Na2Al2SSe3 (C2)

This crystal was modelled from Ag2Al2SSe3 (C2) by replacing Ag by Na.

The geometry is from r2SCAN (our DFT code, 500 eV cutoff) under symmetry constraints. Single-point runs followed with the hybrid HSE06 (our DFT code). Values from PBEsol (our DFT code) follow a separate relaxation.

Computing times, on virtual CPUs of a shared AMD EPYC server
Method | k-points | One run
r2SCAN (our DFT code) | 5×5×6 | 85 s on 1 CPU
PBEsol (our DFT code) | 5×5×6 | 50 s on 1 CPU
r2SCAN+D3(BJ)-ATM (our DFT code) | 5×5×6 | 45 s on 1 CPU
TASK (VASP) | 5×5×6 | not given
DSH (VASP) | 3×3×3 | not given
HSE06 (our DFT code) | 3×3×3 | 46 s on 1 CPU
HSE06+BSE (VASP) | 5×5×5 | not given
One run is the wall time to compute the 8-atom cell from scratch, at fixed geometry with those k-points, plus any analysis of its bands, orbitals and charges, which differs between methods. One run of DSH (VASP) leaves out the run for its permittivity. The time of a method with +BSE in its name includes its semilocal bands and screening, but not the run whose gap it borrows.

The cell's proportions changed by 32% as it relaxed. The formation energy's elemental references include the S8 molecule.

Monoclinic, C2 (No. 5), with a = 11.351 Å, b = 6.559 Å, c = 6.482 Å, β = 123.4°
Al 4c (0.1219, 0.484, 0.378)
S 2b (0, 0.307, 1/2)
Se 2a (0, 0.673, 0), 4c (0.2499, 0.234, 0.308)
Na 4c (0.1144, 0.000, 0.857)

Na has 1 S at 2.79 and 3 Se at 2.89 to 2.91 Å; Al has 1 S at 2.26 and 3 Se at 2.39 Å.

At 0 K, r2SCAN finds no imaginary vibration at the zone centre, though the machine-learned potential PET-OMAD-S finds a vibration that is very soft or unstable.

Property | r2SCAN | HSE06 | PBEsol
Band gap (eV) | 3.53 | 3.89 | 2.74
Formation energy (eV/atom) | −1.282 | n/a | −1.059
Volume per atom (Å³) | 25.19 | n/a | 24.83
Mean static permittivity | 7.5 | n/a | 8.4
Bulk modulus (GPa) | n/a | n/a | 31
Harmonic-mean electron mass (m_e) | 0.256 | n/a | 0.230

In r2SCAN the gap is nearly direct; the valence edge is mainly Se p; the conduction edge is mainly Na s and Se s. TASK in the program VASP disagrees on the harmonic-mean electron mass, giving 0.481 m_e. Local-orbital PBEsol in the program CP2K has no result, as its relaxation didn't settle in 14 steps. Excitons were added by the Bethe-Salpeter equation (HSE06+BSE, in VASP), on r2SCAN bands moved rigidly to the gap of HSE06. The equation's k-mesh and limited bands can put its refractive index 5% off, or 10% near the absorption edge. HSE06's gap is often 1 to 3 eV too narrow in a wide-gap crystal, and about 1 eV in a thin film, which puts the excitons too low by as much, and an index up to 15% too high. In HSE06+BSE, the mean refractive index at 589 nm is 2.40.